Ba2CaSiO5 (P-42m)

This crystal was modelled from Ba3SiO5 (P-43m) by replacing 33.3% of the Ba by Ca in an ordered pattern.

Method
Our DFT code relaxed the cell in r2SCAN, with our DFT code's soft PAW datasets, plane waves to 500 eV, Gaussian smearing of 0.02 eV. That geometry also served for the hybrid HSE06 (VASP). A copy was also relaxed with PBEsol (our DFT code).

Computing times, on virtual CPUs of a shared Intel Xeon server
Method | k-points | One run
r2SCAN (our DFT code) | 5×5×5 | 50 s on 1 CPU
PBEsol (our DFT code) | 5×5×5 | 24 s on 1 CPU
r2SCAN+D4 (our DFT code) | 5×5×5 | 38 s on 1 CPU
TM (VASP) | 5×5×5 | not given
DD-PBE0 (our DFT code) | 3×3×3 | 68 s on 1 CPU
HSE06 (VASP) | 3×3×3 | not given
HSE06+BSE (VASP) | 5×5×5 | not given
One run is the wall time to compute the 9-atom cell from scratch, at fixed geometry with those k-points, plus any analysis of its bands, orbitals and charges, which differs between methods. One run of DD-PBE0 (our DFT code) leaves out the run for its permittivity. The time of a method with +BSE in its name includes its semilocal bands and screening, but not the run whose gap it borrows.

A machine-learned potential finds that this structure, once disturbed, distorts and gains at least 64 meV per atom.

Structure
The crystal is tetragonal (P-42m). Its primitive cell in POSCAR format:
Ba2CaSiO5
1.0
5.1015 0 0
0 5.4311 0
0 0 5.4311
O Si Ca Ba
5 1 1 2
Direct
0.5 0.5 0.5
0.1606 0.1857 0.1857
0.1606 0.8143 0.8143
0.8394 0.8143 0.1857
0.8394 0.1857 0.8143
0 0 0
0 0.5 0.5
0.5 0 0.5
0.5 0.5 0

Properties
Band gap (eV): r2SCAN gives 3.24, HSE06 gives 4.21, PBEsol gives 2.66
Formation energy (eV/atom): r2SCAN gives −3.053, PBEsol gives −2.889
Volume per atom (Å³): r2SCAN gives 16.72, PBEsol gives 16.39
Harmonic-mean electron mass (m_e): r2SCAN gives 0.429, PBEsol gives 0.408
Long-wavelength refractive index: r2SCAN gives 1.82, PBEsol gives 1.90

In r2SCAN the gap is direct; the valence edge is mainly O p. The hybrid DD-PBE0 in our DFT code disagrees on the band gap, giving 5.37 eV. Excitons were added by the Bethe-Salpeter equation (HSE06+BSE, in VASP), on r2SCAN bands moved rigidly to the gap of HSE06. The equation's k-mesh and limited bands can put its refractive index 5% off, or 10% near the absorption edge. HSE06's gap is often 1 to 3 eV too narrow in a wide-gap crystal, and about 1 eV in a thin film, which puts the excitons too low by as much, and an index up to 15% too high. In HSE06+BSE, the mean refractive index at 589 nm is 1.90.

Stability
At 0 K, r2SCAN finds it unstable, with imaginary vibration at the zone centre (down to 83i cm⁻¹).